Crystal record: GaAlTe3 (R3c)

GaAlTe3 was built from GaAlS3 (R3c; itself made from Ga2O3 by substitution) by replacing S by Te.

r2SCAN: meta-GGA DFT (VASP), gave the structure
PBEsol: plane-wave DFT (VASP), relaxed for itself

Computing times, on virtual CPUs of a shared Intel Xeon server
Method | k-points | One run
r2SCAN (VASP) | 5×5×5 | not given
PBEsol (VASP) | 5×5×5 | not given
rSCAN (GPAW) | 5×5×5 | 2.7 min on 2 CPUs
MS-PBEl (VASP) | 5×5×5 | not given
HSE06 (VASP) | 3×3×3 | not given
One run is the wall time to compute the 10-atom cell from scratch, at fixed geometry with those k-points, plus any analysis of its bands, orbitals and charges, which differs between methods.

The thermal expansion is from quasi-harmonic theory to first order, for the perfect crystal. Against 74 measured crystals, r2SCAN's mean coefficient was typically 10% off, and one time in ten 30% or more. PBEsol's was no worse, at 9% and 21%. The phonons were computed in supercells, with k-meshes of their own. The learned potential's expansion is only a rough guide: typically 10% off PBEsol's, and at times a third or more. The heat capacity is that of harmonic phonons and any free electrons at the static lattice, with the work of expansion. Against 65 measured crystals, the heat capacity in r2SCAN or PBEsol was typically 1.5% off, and one time in ten 5% or more.

data_GaAlTe3
_symmetry_space_group_name_H-M 'R3c'
_symmetry_Int_Tables_number 161
_cell_length_a 7.049
_cell_length_b 7.049
_cell_length_c 19.137
_cell_angle_alpha 90
_cell_angle_beta 90
_cell_angle_gamma 120
loop_
_atom_site_label
_atom_site_fract_x
_atom_site_fract_y
_atom_site_fract_z
Al1 0 0 0.3488
Te1 0.3058 0.0046 0.2512
Ga1 0 0 0.1475

At 0 K, r2SCAN finds no imaginary vibration at the zone centre.

Property | Method and value
Formation energy (eV/atom) | r2SCAN gives −0.293, PBEsol gives −0.234
Volume per atom (Å³) | r2SCAN gives 27.45, PBEsol gives 26.86
Mean linear thermal expansion coefficient at 300 K (10⁻⁶/K) | r2SCAN gives 14.2, PBEsol gives 13.2
Heat capacity at constant pressure at 300 K (J/(K·mol of atoms)) | r2SCAN gives 24.5, PBEsol gives 24.4

It has no band gap in r2SCAN.